Relaxed structures: TiZrGeSi3

In TiZrGeSi3, every Zr atom was replaced by Nb or Ta. Each began in the structure of TiZrGeSi3, and the atoms and the lattice relaxed within its symmetry.

TiNbGeSi3 (C222), held on the lattice of TiZrGeSi3, relaxed in PBEsol:
{"group": "C222", "cell": {"a": 4.963, "b": 8.794, "c": 8.497}, "sites": [["Ge", "4k", 0.25, 0.25, 0.5953], ["Nb", "2a", 0, 0, 0], ["Nb", "2c", 0, 0.5, 0.5], ["Si", "4i", 0, 0, 0.3355], ["Si", "4j", 0, 0.5, 0.1599], ["Si", "4k", 0.25, 0.25, 0.9102], ["Ti", "4k", 0.25, 0.25, 0.2463]]}
